Relaxed structures: ScInO3

One point defect at a time was put into ScInO3: O vacancy (3-fold site); Sc vacancy; Sc interstitial. The perfect cell has 30 atoms. Its lattice was held, and the atoms relaxed.

A neutral O vacancy (3-fold site) in ScInO3 (P63/mmc), 30-atom cell, relaxed in PBEsol (VASP):
{"group": "P-62m", "cell": {"a": 5.943, "c": 12.535}, "sites": [["In", "2e", 0, 0, 0.253], ["In", "4h", "1/3", "2/3", 0.2508], ["O", "1a", 0, 0, 0], ["O", "2c", "1/3", "2/3", 0], ["O", "2d", "1/3", "2/3", 0.5], ["O", "6i", 0, 0.3334, 0.3336], ["O", "6i", 0, 0.667, 0.1691], ["Sc", "3f", 0, 0.6669, 0], ["Sc", "3g", 0, 0.3328, 0.5]]}

A neutral Sc vacancy in ScInO3 (P63/mmc), 30-atom cell, spin-polarized, relaxed in PBEsol (VASP):
{"group": "P-62m", "cell": {"a": 5.943, "c": 12.535}, "sites": [["In", "6i", 0, 0.335, 0.247], ["O", "2e", 0, 0, 0.1759], ["O", "3f", 0, 0.3361, 0], ["O", "3g", 0, 0.3337, 0.5], ["O", "4h", "1/3", "2/3", 0.1698], ["O", "6i", 0, 0.6665, 0.3316], ["Sc", "2c", "1/3", "2/3", 0], ["Sc", "3g", 0, 0.6668, 0.5]]}

A neutral Sc interstitial in ScInO3 (P63/mmc), 30-atom cell, relaxed in PBEsol (VASP):
31
Lattice="-5.147 0 2.9716 0 0 -5.9432 0 -12.5354 0" pbc="T T T"
O -0.02 -9.679 -5.925
O -1.716 -11.533 -4.92
Sc -1.716 -9.44 -4.934
In -1.716 -5.437 -3.597
O -1.716 -3.22 -3.065
In -1.716 -0.032 -2.985
O -1.716 -9.131 -2.883
In -5.015 -6.191 -2.885
O -3.391 -11.586 -2.015
O -0.041 -11.586 -2.015
Sc -3.503 -9.589 -1.95
O -3.736 -7.485 -1.746
Sc -1.716 -7.304 -1.737
O -4.699 -4.938 -1.204
O -1.716 -1.031 -1.055
O -1.716 -5.278 -0.959
Sc -1.716 -3.165 -0.999
Sc -5.076 -2.933 -1.021
O -5.134 -0.922 -1.004
In -3.393 -12.525 -0.023
In -0.039 -12.525 -0.023
O -3.411 -9.679 0.018
O -3.371 -2.887 -0.002
O -0.061 -2.887 -0.002
In -3.564 -6.191 0.086
O -1.716 -7.524 0.283
Sc -5.075 -9.589 1.021
O -4.842 -7.485 1.226
O -3.88 -4.938 1.768
Sc -3.502 -2.933 1.951
O -3.444 -0.922 1.968
